ScRhZnAu (Pmmm)

ScRhZnAu was built from ScRhPtAu (Pmmm) by replacing Pt by Zn.

Method
The geometry is from r2SCAN (our DFT code, 500 eV cutoff) under symmetry constraints. Values from PBEsol (our DFT code) follow a separate relaxation.

Computing times, on virtual CPUs of a shared AMD EPYC server
Method | k-points | One run
r2SCAN (our DFT code) | 10×10×10 | 67 s on 1 CPU
PBEsol (our DFT code) | 10×10×10 | 40 s on 1 CPU
r2SCAN-L (VASP) | 10×10×10 | not given
r2SCAN+SOC (our DFT code) | 10×10×10 | 75 s on 2 CPUs
HSE06 (our DFT code) | 8×8×8 | 92 s on 4 CPUs
HSEsol (our DFT code) | 8×8×8 | 82 s on 4 CPUs
PBEsol+DMFT (w2dynamics) | 12×10×10 | not given
One run is the wall time to compute the 4-atom cell from scratch, at fixed geometry with those k-points, plus any analysis of its bands, orbitals and charges, which differs between methods. DMFT's k-points and times are for primitive cells, which can have fewer atoms, and one run covers its bands and all the iterations of its loop.

The plasma energy is the unscreened one, from the bands' slopes on the Fermi surface, which was sampled on a fine grid of its own, and not on the k-mesh. It is not the plasmon's energy, which is shifted by transitions between bands. Among metals that have been measured, Drude fits to optical data mostly come within 10% of such values for simple and noble metals. They are up to about 40% lower for transition metals and their compounds, and lower still for strongly correlated ones. The mean over directions is a root mean square. Spin-orbit coupling can matter with Au: in tests on metals with 5d elements, it lowered the plasma energy by 5% typically and 17% at most. The resistivity is only the part that phonons cause in a perfect, ordered crystal, by the Boltzmann equation with harmonic phonons and no thermal expansion. In tests, half of 74 compounds measured 1.1 to 2 times r2SCAN's value, or 1.2 to 2.1 times PBEsol's, in part from their defects. A quarter measured more, carbides often several times as much, and a few about a third less than was computed. Spin-orbit coupling is left out, and can matter with Au: in tests with Ta, W, Re, Ir and Pt, leaving it out put the resistivity 4 to 36% low. The mean over directions is the inverse of the mean conductivity, and is near a polycrystal's value.

Properties
Property | Method and value
Formation energy (eV/atom) | r2SCAN gives −0.674, PBEsol gives −0.636
Volume per atom (Å³) | r2SCAN gives 15.92, PBEsol gives 15.58
Resistivity from phonons at 300 K (mean over directions), in μΩ cm | r2SCAN gives 14.3, PBEsol gives 13.5
Drude plasma energy (mean over directions), in eV | r2SCAN gives 5.08, PBEsol gives 4.99

It has no band gap in r2SCAN. It has none in HSE06 or HSEsol either. Dynamical mean-field theory (PBEsol+DMFT in w2dynamics; U = 4.5 eV and J = 0.67 eV on Rh d) describes the paramagnet at 600 K. Such results depend on U and J. The paramagnet is a Fermi liquid. It has a mass enhancement of 1.0 and no large unscreened d moment.

Stability
At 0 K, r2SCAN finds no imaginary vibration in a supercell of 108 atoms.

Structure
Orthorhombic, Pmmm (No. 47), with a = 3.742 Å, b = 3.971 Å, c = 4.285 Å
Sc 1a (0, 0, 0)
Rh 1f (1/2, 1/2, 0)
Zn 1g (0, 1/2, 1/2)
Au 1d (1/2, 0, 1/2)